Relaxed structures: Hf2CSi

In Hf2CSi, every Hf atom was replaced by Zr or Ta. Each began in the structure of Hf2CSi, and the atoms and the lattice relaxed within its symmetry.

Ta2CSi (Pmm2), held on the lattice of Hf2CSi, relaxed in PBE (GPAW):
{"group": "Pmm2", "cell": {"a": 3.04, "b": 3.213, "c": 6.721}, "sites": [["C", "1c", 0.5, 0, 0.3675], ["Si", "1d", 0.5, 0.5, 0.841], ["Ta", "1a", 0, 0, 0.1119], ["Ta", "1b", 0, 0.5, 0.4766]]}
